Relaxed structures: Ti5C2N3

In Ti5C2N3, one C atom in 6 was replaced by O or P. All runs used one cell of 30 atoms, in which the atoms and the lattice relaxed.

Ti5C2N3 (C2/m), relaxed in r2SCAN:
{"group": "C2/m", "cell": {"a": 10.004, "b": 3.015, "c": 7.401, "beta": 119.34}, "sites": [["C", "4i", 0.0998, 0.5, 0.3978], ["N", "2a", 0, 0, 0], ["N", "4i", 0.1999, 0, 0.8039], ["Ti", "2c", 0, 0, 0.5], ["Ti", "4i", 0.0963, 0.5, 0.8962], ["Ti", "4i", 0.2022, 0, 0.3031]]}

Ti5C2N3 (C2/m), relaxed in r2SCAN+D3(BJ)-ATM:
{"group": "C2/m", "cell": {"a": 9.98, "b": 3.008, "c": 7.383, "beta": 119.36}, "sites": [["C", "4i", 0.0999, 0.5, 0.3979], ["N", "2a", 0, 0, 0], ["N", "4i", 0.1999, 0, 0.8039], ["Ti", "2c", 0, 0, 0.5], ["Ti", "4i", 0.0964, 0.5, 0.8964], ["Ti", "4i", 0.2022, 0, 0.303]]}

O substituting for C in Ti5C2N3 (C2/m), 1 in 6, relaxed in r2SCAN:
30
Lattice="5.0026 -4.5234 0.0011 5.0026 4.5234 0.0011 -3.6368 0 6.436" pbc="T T T"
N 4.996 -1.496 0.017
N 4.996 1.496 0.017
Ti 3.588 0 0.571
Ti 3.658 -3.008 0.668
Ti 3.658 3.008 0.668
N 2.292 -1.507 1.273
N 7.275 0 1.272
N 2.292 1.507 1.273
Ti 5.973 -1.567 1.943
Ti 0.922 0 1.943
Ti 5.973 1.567 1.943
O 4.56 0 2.541
C 4.554 -2.999 2.561
C 4.554 2.999 2.561
Ti -1.809 0 3.234
Ti 3.147 -1.554 3.252
Ti 3.147 1.554 3.252
C 1.81 -3.019 3.868
C 1.831 0 3.869
C 1.81 3.019 3.868
Ti 0.45 -1.521 4.485
Ti 5.505 0 4.534
Ti 0.45 1.521 4.485
N 4.083 -1.496 5.164
N -0.914 0 5.182
N 4.083 1.496 5.164
Ti 2.699 -2.997 5.773
Ti 2.703 0 5.769
Ti 2.699 2.997 5.773
N 6.357 0 6.432

O substituting for C in Ti5C2N3 (C2/m), 1 in 6, relaxed in PBE:
30
Lattice="5.0175 -4.5367 0.0016 5.0175 4.5367 0.0016 -3.647 0 6.4547" pbc="T T T"
N 5.011 -1.5 0.017
N 5.011 1.5 0.017
Ti 3.596 0 0.571
Ti 3.668 -3.017 0.669
Ti 3.668 3.017 0.669
N 2.298 -1.511 1.279
N 7.298 0 1.279
N 2.298 1.511 1.279
Ti 5.991 -1.572 1.947
Ti 0.924 0 1.947
Ti 5.991 1.572 1.947
C 4.567 -3.01 2.571
O 4.575 0 2.551
C 4.567 3.01 2.571
Ti -1.815 0 3.244
Ti 3.158 -1.558 3.262
Ti 3.158 1.558 3.262
C 1.816 -3.027 3.879
C 1.836 0 3.879
C 1.816 3.027 3.879
Ti 0.452 -1.526 4.5
Ti 0.452 1.526 4.5
Ti 5.52 0 4.551
N 4.096 -1.501 5.178
N -0.917 0 5.193
N 4.096 1.501 5.178
Ti 2.71 -3.008 5.793
Ti 2.713 0 5.788
Ti 2.71 3.008 5.793
N 6.377 0 6.452

O substituting for C in Ti5C2N3 (C2/m), 1 in 6, relaxed in r2SCAN+D3(BJ)-ATM:
30
Lattice="4.9903 -4.5126 0.0011 4.9903 4.5126 0.0011 -3.6279 0 6.4202" pbc="T T T"
N 4.984 -1.492 0.017
N 4.984 1.492 0.017
Ti 3.58 0 0.572
Ti 3.649 -3.001 0.666
Ti 3.649 3.001 0.666
N 2.286 -1.503 1.27
N 7.257 0 1.269
N 2.286 1.503 1.27
Ti 5.957 -1.563 1.937
Ti 0.92 0 1.937
Ti 5.957 1.563 1.937
O 4.549 0 2.535
C 4.542 -2.992 2.555
C 4.542 2.992 2.555
Ti 3.14 -1.55 3.243
Ti -1.805 0 3.226
Ti 3.14 1.55 3.243
C 1.805 -3.011 3.858
C 1.826 0 3.859
C 1.805 3.011 3.858
Ti 0.449 -1.517 4.475
Ti 5.49 0 4.522
Ti 0.449 1.517 4.475
N 4.074 -1.492 5.151
N -0.912 0 5.169
N 4.074 1.492 5.151
Ti 2.693 -2.991 5.76
Ti 2.697 0 5.756
Ti 2.693 2.991 5.76
N 6.342 0 6.416

P substituting for C in Ti5C2N3 (C2/m), 1 in 6, relaxed in r2SCAN:
30
Lattice="5.0598 -4.5754 0.0028 5.0598 4.5754 0.0028 -3.6763 0 6.5254" pbc="T T T"
N 0.01 0 0.035
Ti 3.614 0 0.495
Ti 3.703 -3.047 0.68
Ti 3.703 3.047 0.68
N 2.326 -1.51 1.257
N 7.397 0 1.274
N 2.326 1.51 1.257
Ti 6.088 -1.645 1.946
Ti 6.088 1.645 1.946
Ti 0.927 0 1.977
C 4.609 -3.058 2.599
P 4.613 0 2.591
C 4.609 3.058 2.599
Ti 3.152 -1.615 3.343
Ti -1.822 0 3.27
Ti 3.152 1.615 3.343
C 1.82 -3.065 3.941
C 1.83 0 3.944
C 1.82 3.065 3.941
Ti 0.457 -1.526 4.543
Ti 0.457 1.526 4.543
Ti 5.573 0 4.698
N -0.949 0 5.202
N 4.118 -1.534 5.271
N 4.118 1.534 5.271
Ti 2.729 -3.03 5.849
Ti 2.729 3.03 5.849
Ti 2.724 0 5.859
N 1.386 -1.536 6.509
N 1.386 1.536 6.509

P substituting for C in Ti5C2N3 (C2/m), 1 in 6, relaxed in PBE:
30
Lattice="5.0736 -4.5877 0.0025 5.0736 4.5877 0.0025 -3.6866 0 6.5421" pbc="T T T"
N 0.011 0 0.037
Ti 3.622 0 0.492
Ti 3.713 -3.057 0.681
Ti 3.713 3.057 0.681
N 2.335 -1.512 1.264
N 7.415 0 1.28
N 2.335 1.512 1.264
Ti 6.106 -1.65 1.946
Ti 6.106 1.65 1.946
Ti 0.929 0 1.982
C 4.622 -3.065 2.607
P 4.625 0 2.598
C 4.622 3.065 2.607
Ti -1.829 0 3.28
Ti 3.159 -1.621 3.351
Ti 3.159 1.621 3.351
C 1.823 -3.075 3.949
C 1.823 3.075 3.949
C 1.836 0 3.951
Ti 0.458 -1.531 4.556
Ti 0.458 1.531 4.556
Ti 5.587 0 4.715
N -0.952 0 5.21
N 4.129 -1.538 5.28
N 4.129 1.538 5.28
Ti 2.738 -3.04 5.866
Ti 2.733 0 5.873
Ti 2.738 3.04 5.866
N 1.39 -1.539 6.527
N 1.39 1.539 6.527

P substituting for C in Ti5C2N3 (C2/m), 1 in 6, relaxed in r2SCAN+D3(BJ)-ATM:
30
Lattice="5.0472 -4.5642 0.0024 5.0472 4.5642 0.0024 -3.6676 0 6.5082" pbc="T T T"
N 0.011 0 0.036
Ti 3.607 0 0.495
Ti 3.694 -3.04 0.677
Ti 3.694 3.04 0.677
N 2.321 -1.506 1.254
N 7.377 0 1.27
N 2.321 1.506 1.254
Ti 6.071 -1.64 1.939
Ti 6.071 1.64 1.939
Ti 0.925 0 1.971
C 4.597 -3.05 2.591
P 4.6 0 2.585
C 4.597 3.05 2.591
Ti 3.143 -1.611 3.332
Ti -1.819 0 3.261
Ti 3.143 1.611 3.332
C 1.815 -3.058 3.93
C 1.825 0 3.933
C 1.815 3.058 3.93
Ti 0.455 -1.523 4.532
Ti 0.455 1.523 4.532
Ti 5.558 0 4.685
N -0.947 0 5.187
N 4.107 -1.53 5.256
N 4.107 1.53 5.256
Ti 2.722 -3.024 5.834
Ti 2.718 0 5.844
Ti 2.722 3.024 5.834
N 1.383 -1.532 6.492
N 1.383 1.532 6.492
